Relaxed structures: ZnSe

Biaxial strain was applied to ZnSe in the (0001) plane. Positive strain is tensile. The atoms and the rest of the lattice relaxed, so that the only stress is the imposed one.

ZnSe (P63mc), -3% biaxial strain in the (0001) plane, relaxed in PBE (VASP):
{"group": "P6_3mc", "cell": {"a": 3.927, "c": 6.772}, "sites": [["Se", "2b", "1/3", "2/3", 0.3703], ["Zn", "2b", "1/3", "2/3", 0.0047]]}

ZnSe (P63mc), -1.5% biaxial strain in the (0001) plane, relaxed in PBE (VASP):
{"group": "P6_3mc", "cell": {"a": 3.988, "c": 6.71}, "sites": [["Se", "2b", "1/3", "2/3", 0.3726], ["Zn", "2b", "1/3", "2/3", 0.0024]]}

ZnSe (P63mc), +1.5% biaxial strain in the (0001) plane, relaxed in PBE (VASP):
{"group": "P6_3mc", "cell": {"a": 4.109, "c": 6.599}, "sites": [["Se", "2b", "1/3", "2/3", 0.3764], ["Zn", "2b", "1/3", "2/3", 0.9986]]}

ZnSe (P63mc), +3% biaxial strain in the (0001) plane, relaxed in PBE (VASP):
{"group": "P6_3mc", "cell": {"a": 4.17, "c": 6.546}, "sites": [["Se", "2b", "1/3", "2/3", 0.378], ["Zn", "2b", "1/3", "2/3", 0.997]]}

ZnSe (P63mc), +3% biaxial strain in the (0001) plane, other dimensions held, relaxed in PBE (VASP):
{"group": "P6_3mc", "cell": {"a": 4.17, "c": 6.656}, "sites": [["Se", "2b", "1/3", "2/3", 0.3766], ["Zn", "2b", "1/3", "2/3", 0.9984]]}
